Magnetic moments of MnAsO4F (Pnma)

The starting structure is that of SnPO4F (Pnma), with Sn replaced by Mn, and P replaced by As.

Method
VASP relaxed the atoms and the lattice in PBE+U, with PBE PAW potentials (O, F, Mn_pv, As), a 520 eV cutoff, Gaussian smearing of 0.05 eV, U = 3.9 eV on Mn d and 3×4×3 k-points along the computed cell's own vectors. r2SCAN was run once at that geometry, with no U, from the same starting spins. The spins are collinear and spin–orbit coupling is left out, so no moment has an orbital part. An atom's moment is the part within a sphere round it, so the atoms' moments needn't add up to the cell's. In a test, such moments on V to Ni lay typically 0.2 to 0.4 μB from measured ordered moments. In a test, a search of spin orders like the one below ended with antiparallel spins for three in four known antiferromagnets, and with parallel ones for seven in eight ferromagnets.

Computing times, on virtual CPUs of a shared Intel Xeon server
Method | k-points | Work | Runs | Total CPU time
PBE+U (VASP) | 3×4×3 | 1 cell of 28 atoms, relaxed | 5 | 4.5 h
r2SCAN (VASP) | 3×4×3 | 1 cell of 28 atoms, fixed geometry | 1 | 85 min
A total includes any relaxation, mostly from another method's geometry, and further runs for band edges, spin states, other properties or references, whose cells and meshes can differ.

In a metal, r2SCAN tends to overstate moments. The PBE+U formation energy is against the pure elements, each relaxed by the same method but with no U on Mn. It includes the fitted corrections of Wang et al. (2021) that the Materials Project uses: −0.687 eV for each O, −0.462 eV for each F and −1.668 eV for each Mn. In a test on known compounds, such values lay typically 0.05 eV per atom from measured enthalpies, and over 0.18 in one case of ten. It doesn't show whether the crystal is stable against other compounds.

Structure
The crystal is orthorhombic, Pnma (No. 62), with a = 7.474 Å, b = 6.369 Å, c = 7.682 Å. These and the sites are of the conventional cell, and the computed one has 28 atoms.

Element | Site | Position | Spin moment in PBE+U (μB) | Spin moment in r2SCAN (μB)
O | 4c | 0.0701, 1/4, 0.9949 | −0.03 | 0.03
O | 8d | 0.3729, 0.0476, 0.2408 | −0.07 | 0.01
O | 4c | 0.1792, 1/4, 0.5115 | −0.04 | 0.02
F | 4c | 0.1237, 3/4, 0.3149 | −0.04 | −0.01
Mn | 4c | 0.1273, 1/4, 0.7552 | 3.21 | 2.84
As | 4c | 0.3711, 1/4, 0.3892 | 0.02 | 0.02

Results
Property | Method and value
Net spin moment of the 28-atom cell | PBE+U gives 12.01 μB, r2SCAN gives 11.99 μB
Formation energy | PBE+U gives −1.776 eV/atom
Volume | PBE+U gives 13.06 Å³ per atom

In PBE+U the state given has parallel spins, and no gap or one of under 0.1 eV. Its spins started with sizes of 5 μB on Mn. The crystal was first relaxed from a start with parallel spins, and two other patterns of signs were then tried at that geometry. The first state is the one given. The nearest other had antiparallel spins that cancel, and lay 4 meV per atom of Mn above it. So small a difference leaves the true order open. The relaxation kept the symmetry of the atoms and their starting spins. Any distortions of under 0.02 Å were then averaged out.